Computed properties of TiIrGeSi (Cmmm)

TiIrGeSi was derived from RuIrGeSi (Cmmm; itself made from RuSi by substitution) by replacing Ru by Ti.

The geometry is from r2SCAN (500 eV cutoff) under symmetry constraints. Values from the hybrid HSE06, PBEsol and the machine-learned potential SevenNet-l3i5 follow a separate relaxation.

Computing times, on virtual CPUs of a shared AMD EPYC server
Method | k-points | One run
r2SCAN | 8×8×14 | 94 s on 1 CPU
PBEsol | 8×8×14 | 63 s on 1 CPU
r2SCAN+SOC | 8×8×14 | 2.2 min on 2 CPUs
HSE06 | 7×7×11 | 37 s on 8 CPUs
SevenNet-l3i5 | n/a | under 1 s on 1 CPU
PBEsol+DMFT (w2dynamics) | 12×6×6 | not given
One run is the wall time to compute the 8-atom cell from scratch, at fixed geometry with those k-points, plus any analysis of its bands, orbitals and charges, which differs between methods. DMFT's k-points and times are for primitive cells, which can have fewer atoms, and one run covers its bands and all the iterations of its loop.

A machine-learned potential finds that this structure, once disturbed, distorts and gains at least 99 meV per atom. HSE06 tends to make a metal's bands too wide and its moments too large, so a GGA is often nearer to measurement. The density of states is a broadened average over interpolated bands, and can be 20% or more from the value at the Fermi level itself.

Property | r2SCAN | HSE06 | PBEsol | SevenNet-l3i5
Formation energy (eV/atom) | −0.343 | −0.412 | −0.439 | −0.503
Volume per atom (Å³) | 14.43 | 14.32 | 14.23 | 14.64
Density of states at E_F (states/eV per atom) | 0.66 | 0.42 | 0.69 | n/a
Highest phonon at Γ (cm⁻¹) | n/a | n/a | 343 | 350

It has no band gap in r2SCAN, and the states at the Fermi level are mainly Ti d and Ir d. It has none in HSE06 either. Dynamical mean-field theory (PBEsol+DMFT in w2dynamics; U = 3.7 eV and J = 0.57 eV on Ti d) describes the paramagnet at 600 K. Such results depend on U and J. The paramagnet is a Fermi liquid. It has a mass enhancement of 1.1 and no large unscreened d moment.

At 0 K, PBEsol finds it unstable against strain.

The crystal is orthorhombic (Cmmm). Its primitive cell in POSCAR format:
TiIrGeSi
1.0
3.1292 -6.3921 0
3.1292 6.3921 0
0 0 2.8847
Si Ge Ti Ir
2 2 2 2
Direct
0 0.5 0.5
0.5 0 0.5
0.2785 0.2785 0.5
0.7215 0.7215 0.5
0.1266 0.8734 0
0.8734 0.1266 0
0.6419 0.3581 0
0.3581 0.6419 0